Relaxed structures: Mg3In2SnO8

One point defect at a time was put into Mg3In2SnO8: O vacancy (site 2 of 8); Mg vacancy (site 1 of 3). The perfect cell has 28 atoms. Its lattice was held, and the atoms relaxed.

Mg3In2SnO8 (Cm), relaxed in HSE06:
{"group": "Cm", "cell": {"a": 17.318, "b": 3.404, "c": 5.877, "beta": 96.59}, "sites": [["In", "2a", 0.0016, 0, 0.995], ["In", "2a", 0.4994, 0, 0.5051], ["Mg", "2a", 0.1733, 0.5, 0.8814], ["Mg", "2a", 0.174, 0, 0.4004], ["Mg", "2a", 0.3194, 0.5, 0.6027], ["O", "2a", 0.0561, 0, 0.3466], ["O", "2a", 0.0593, 0.5, 0.8585], ["O", "2a", 0.1966, 0.5, 0.5652], ["O", "2a", 0.2001, 0, 0.0634], ["O", "2a", 0.3127, 0.5, 0.938], ["O", "2a", 0.3127, 0, 0.4399], ["O", "2a", 0.4358, 0, 0.1414], ["O", "2a", 0.4397, 0.5, 0.6487], ["Sn", "2a", 0.3191, 0, 0.1137]]}

A neutral O vacancy (site 2 of 8) in Mg3In2SnO8 (Cm), 28-atom cell, relaxed in HSE06:
27
Lattice="0.6549 -3.4045 -5.8403 -0.6549 -3.4045 5.8403 -8.6589 1.7022 0.0286" pbc="T T T"
In 0.622 -3.403 -5.817
O -7.194 -1.707 -3.755
Mg -5.158 -1.709 -3.506
O -3.06 -1.711 -3.268
In 0.283 -5.062 -2.934
In 0.309 -1.73 -2.947
O -5.189 -3.443 -2.581
Mg -2.698 -3.389 -2.295
O -0.73 -3.393 -1.951
O -7.459 -3.442 -0.813
O -7.455 0.037 -0.82
Sn -5.471 -3.415 -0.658
Sn -5.473 0.01 -0.676
O -3.445 -3.398 -0.373
O -3.45 -0.009 -0.402
In -8.646 -1.711 0.195
O -5.422 -5.112 0.386
O -5.478 -1.699 0.375
Mg -3.126 -5.119 0.699
Mg -3.069 -1.693 0.665
O -1.175 -5.168 0.833
O -1.139 -1.654 0.83
Mg -5.579 -1.695 2.334
O -3.616 -1.692 2.552
O -5.835 -3.367 3.239
Mg -3.373 -3.418 3.512
O -1.387 -3.404 3.79

A neutral O vacancy (site 2 of 8) in Mg3In2SnO8 (Cm), 28-atom cell, relaxed in PBEsol:
27
Lattice="0.6591 -3.4131 -5.8658 -0.6591 -3.4131 5.8658 -8.6609 1.7065 0.0347" pbc="T T T"
In 0.629 -3.412 -5.84
O -7.191 -1.712 -3.773
Mg -5.156 -1.71 -3.514
O -3.06 -1.709 -3.281
In 0.316 -1.735 -2.961
In 0.284 -5.076 -2.949
O -5.185 -3.449 -2.593
Mg -2.717 -3.395 -2.31
O -0.743 -3.4 -1.984
O -7.476 -3.433 -0.803
O -7.472 0.018 -0.804
Sn -5.471 -3.42 -0.655
Sn -5.471 0.006 -0.669
O -3.428 -3.404 -0.375
O -3.429 -0.011 -0.397
In -0.016 -3.421 0.101
O -5.409 -5.123 0.405
O -5.477 -1.704 0.408
Mg -3.132 -5.127 0.705
Mg -3.076 -1.701 0.676
O -1.164 -5.158 0.836
O -1.129 -1.68 0.835
Mg -5.579 -1.702 2.362
O -3.61 -1.701 2.572
O -5.849 -3.377 3.257
Mg -3.374 -3.428 3.535
O -1.381 -3.415 3.81

A neutral O vacancy (site 2 of 8) in Mg3In2SnO8 (Cm), 28-atom cell, relaxed in r2SCAN:
27
Lattice="0.657 -3.4067 -5.8511 -0.657 -3.4067 5.8511 -8.6571 1.7033 0.0319" pbc="T T T"
In 0.621 -3.405 -5.829
O -7.185 -1.707 -3.765
Mg -5.154 -1.709 -3.509
O -3.057 -1.712 -3.272
In 0.315 -1.724 -2.957
In 0.29 -5.073 -2.945
O -5.189 -3.445 -2.588
Mg -2.699 -3.391 -2.3
O -0.732 -3.395 -1.966
O -7.462 -3.436 -0.806
O -7.458 0.029 -0.811
Sn -5.468 -3.415 -0.656
Sn -5.47 0.008 -0.671
O -3.435 -3.399 -0.376
O -3.439 -0.011 -0.398
In -8.656 -1.711 0.173
O -5.412 -5.114 0.398
O -5.473 -1.701 0.394
Mg -3.131 -5.121 0.702
Mg -3.075 -1.696 0.67
O -1.178 -5.161 0.83
O -1.142 -1.663 0.828
Mg -5.577 -1.698 2.347
O -3.613 -1.694 2.561
O -5.833 -3.37 3.247
Mg -3.378 -3.421 3.522
O -1.396 -3.407 3.802

A neutral O vacancy (site 2 of 8) in Mg3In2SnO8 (Cm), 28-atom cell, relaxed in r2SCAN+D3(BJ)-ATM:
27
Lattice="0.6556 -3.4014 -5.84 -0.6556 -3.4014 5.84 -8.6317 1.7007 0.0326" pbc="T T T"
In 0.617 -3.4 -5.818
O -7.162 -1.704 -3.758
Mg -5.137 -1.707 -3.502
O -3.047 -1.71 -3.265
In 0.315 -1.72 -2.952
In 0.291 -5.066 -2.94
O -5.175 -3.439 -2.584
Mg -2.69 -3.387 -2.295
O -0.728 -3.39 -1.961
O -7.441 -3.431 -0.803
O -7.437 0.03 -0.809
Sn -5.451 -3.41 -0.654
Sn -5.452 0.008 -0.67
O -3.421 -3.394 -0.375
O -3.425 -0.01 -0.398
In -8.628 -1.709 0.178
O -5.394 -5.106 0.399
O -5.455 -1.698 0.394
Mg -3.123 -5.113 0.702
Mg -3.069 -1.694 0.67
O -1.176 -5.152 0.829
O -1.14 -1.661 0.827
Mg -5.569 -1.694 2.342
O -3.605 -1.691 2.557
O -5.816 -3.366 3.239
Mg -3.371 -3.415 3.515
O -1.393 -3.401 3.794

A neutral Mg vacancy (site 1 of 3) in Mg3In2SnO8 (Cm), 28-atom cell, spin-polarized, relaxed in HSE06:
27
Lattice="0.6549 -3.4045 -5.8403 -0.6549 -3.4045 5.8403 -8.6589 1.7022 0.0286" pbc="T T T"
O -7.225 -1.772 -3.782
Mg -5.134 -1.715 -3.509
O -3.043 -1.698 -3.314
In -8.265 -3.401 -2.831
O -5.174 -3.408 -2.553
Mg -2.714 -3.321 -2.275
O -0.73 -3.402 -2.035
O -7.409 -3.387 -0.806
O -7.479 -0.008 -0.786
Sn -5.34 -3.386 -0.607
Sn -5.409 0.003 -0.646
O -3.446 0.171 -0.509
O -3.381 -3.541 -0.435
In -8.592 -5.068 0.03
In -8.652 -1.738 0.019
O -5.594 -5.101 0.382
O -5.548 -1.685 0.384
Mg -3.015 -5.121 0.676
O -1.053 -5.121 0.84
O -1.092 -1.689 0.851
O -7.906 -1.643 2.041
Mg -5.896 -1.69 2.31
O -3.792 -1.731 2.761
In -8.901 -3.415 2.924
O -6.003 -3.408 3.238
Mg -3.309 -3.51 3.569
O -1.351 -3.41 3.82

A neutral Mg vacancy (site 1 of 3) in Mg3In2SnO8 (Cm), 28-atom cell, spin-polarized, relaxed in PBEsol:
27
Lattice="0.6591 -3.4131 -5.8658 -0.6591 -3.4131 5.8658 -8.6609 1.7065 0.0347" pbc="T T T"
In 0.656 -3.405 -5.846
O -7.188 -1.743 -3.776
Mg -5.123 -1.734 -3.529
O -3.047 -1.718 -3.324
In -8.294 -3.416 -2.883
O -5.181 -3.417 -2.561
Mg -2.705 -3.359 -2.3
O -0.725 -3.406 -2.039
O -7.447 -3.401 -0.795
O -7.468 0.002 -0.801
Sn -5.426 0.005 -0.66
Sn -5.395 -3.387 -0.612
O -3.431 0.186 -0.54
O -3.395 -3.532 -0.44
In -0.03 -3.413 0.023
O -5.531 -5.117 0.397
O -5.511 -1.677 0.4
Mg -3.043 -5.124 0.69
O -1.082 -5.129 0.854
O -1.072 -1.691 0.883
O -7.863 -1.687 2.084
Mg -5.844 -1.699 2.331
O -3.809 -1.736 2.802
In -8.914 -3.42 2.947
O -5.962 -3.436 3.239
Mg -3.312 -3.501 3.537
O -1.362 -3.426 3.83

A neutral Mg vacancy (site 1 of 3) in Mg3In2SnO8 (Cm), 28-atom cell, spin-polarized, relaxed in r2SCAN:
27
Lattice="0.657 -3.4067 -5.8511 -0.657 -3.4067 5.8511 -8.6571 1.7033 0.0319" pbc="T T T"
O -7.207 -1.773 -3.784
Mg -5.125 -1.726 -3.517
O -3.044 -1.705 -3.322
In -8.283 -3.407 -2.849
O -5.154 -3.414 -2.551
Mg -2.72 -3.333 -2.284
O -0.736 -3.4 -2.04
O -7.416 -3.388 -0.803
O -7.473 -0.006 -0.789
Sn -5.412 0.005 -0.651
Sn -5.352 -3.382 -0.602
O -3.435 0.181 -0.525
O -3.373 -3.528 -0.426
In -8.615 -5.081 0.036
In -0.012 -3.426 0.001
O -5.57 -5.105 0.391
O -5.534 -1.678 0.398
Mg -3.022 -5.121 0.683
O -1.064 -5.124 0.846
O -1.097 -1.683 0.867
O -7.887 -1.654 2.057
Mg -5.875 -1.693 2.32
O -3.794 -1.738 2.77
In -8.898 -3.418 2.934
O -6 -3.421 3.235
Mg -3.309 -3.511 3.557
O -1.36 -3.418 3.823

A neutral Mg vacancy (site 1 of 3) in Mg3In2SnO8 (Cm), 28-atom cell, spin-polarized, relaxed in r2SCAN+D3(BJ)-ATM:
27
Lattice="0.6556 -3.4014 -5.84 -0.6556 -3.4014 5.84 -8.6317 1.7007 0.0326" pbc="T T T"
O -7.182 -1.771 -3.775
Mg -5.11 -1.722 -3.509
O -3.036 -1.701 -3.315
In -8.264 -3.402 -2.843
O -5.13 -3.409 -2.545
Mg -2.717 -3.328 -2.282
O -0.737 -3.395 -2.038
O -7.394 -3.383 -0.802
O -7.452 -0.007 -0.786
Sn -5.334 -3.375 -0.598
Sn -5.393 0.004 -0.648
O -3.419 0.176 -0.521
O -3.356 -3.517 -0.42
In -8.593 -5.076 0.038
In -0.018 -3.422 0
O -5.55 -5.097 0.392
O -5.518 -1.674 0.4
Mg -3.015 -5.113 0.683
O -1.062 -5.118 0.847
O -1.104 -1.685 0.863
O -7.864 -1.648 2.053
Mg -5.857 -1.689 2.316
O -3.778 -1.735 2.758
In -8.872 -3.412 2.929
O -5.982 -3.412 3.228
Mg -3.301 -3.505 3.548
O -1.357 -3.414 3.815
